Crystal record: NbPdAl (I4mm)

NbPdAl was built from NbPdGa (I4mm) by replacing Ga by Al.

Method
We optimised the atoms and lattice with plane-wave r2SCAN in our DFT code, keeping the symmetry. For comparison we relaxed it with PBEsol (our DFT code).

Computing times, on virtual CPUs of a shared AMD EPYC server
Method | k-points | One run
r2SCAN (our DFT code) | 12×12×12 | 35 s on 1 CPU
PBEsol (our DFT code) | 12×12×12 | 25 s on 1 CPU
rMGGAC (VASP) | 12×12×12 | not given
r2SCAN+SOC (our DFT code) | 12×12×12 | 76 s on 1 CPU
HSE06 (our DFT code) | 10×10×10 | 31 s on 4 CPUs
RPA@r2SCAN (VASP) | n/a | not given
PBEsol+DMFT (w2dynamics) | 20×20×20 | not given
One run is the wall time to compute the 3-atom cell from scratch, at fixed geometry with those k-points, plus any analysis of its bands, orbitals and charges, which differs between methods. The RPA's time for a cell covers about twenty starts of its program, on the primitive cell and several k-meshes, which count as one run. DMFT's k-points and times are for primitive cells, which can have fewer atoms, and one run covers its bands and all the iterations of its loop.

The plasma energy is the unscreened one, from the bands' slopes on the Fermi surface, which was sampled on a fine grid of its own, and not on the k-mesh. It is not the plasmon's energy, which is shifted by transitions between bands. Among metals that have been measured, Drude fits to optical data mostly come within 10% of such values for simple and noble metals. They are up to about 40% lower for transition metals and their compounds, and lower still for strongly correlated ones. The mean over directions is a root mean square. The resistivity is only the part that phonons cause in a perfect, ordered crystal, by the Boltzmann equation with harmonic phonons and no thermal expansion. In tests, half of 74 compounds measured 1.1 to 2 times r2SCAN's value, or 1.2 to 2.1 times PBEsol's, in part from their defects. A quarter measured more, carbides often several times as much, and a few about a third less than was computed. The mean over directions is the inverse of the mean conductivity, and is near a polycrystal's value.

Structure
The crystal is tetragonal (I4mm). Its primitive cell in extended XYZ format, in Å:
3
Lattice="0 -2.8884 0 -2.8884 0 0 1.4442 -1.4442 -5.5706" pbc="T T T"
Al 0 -2.888 -3.639
Nb 0 -2.888 -0.002
Pd -1.444 -1.444 -2.069

Properties
Formation energy (eV/atom): r2SCAN gives −0.610, PBEsol gives −0.587
Volume per atom (Å³): r2SCAN gives 15.49, PBEsol gives 15.25
Resistivity from phonons at 300 K (mean over directions), in μΩ cm: r2SCAN gives 12.5, PBEsol gives 12.3
Drude plasma energy (mean over directions), in eV: r2SCAN gives 4.23, PBEsol gives 4.17

It has no band gap in r2SCAN, and the states at the Fermi level are mainly Nb d and Pd d. It has none in HSE06 either. Dynamical mean-field theory (PBEsol+DMFT in w2dynamics; U = 3 eV and J = 0.48 eV on Nb d; U = 5.1 eV and J = 0.7 eV on Pd d) describes the paramagnet at 600 K. Such results depend on U and J. The paramagnet is a Fermi liquid. It has a mass enhancement of 1.1 and no large unscreened d moment.

Stability
At 0 K, r2SCAN finds no imaginary vibration in a supercell of 375 atoms. The RPA's numerical error is about 5 meV per atom in a crystal with a clear gap and 15 in one without, or at times three times that, so it doesn't resolve smaller differences. In RPA@r2SCAN (VASP), at the r2SCAN geometry, this crystal's formation energy from the elements is −0.598 eV/atom.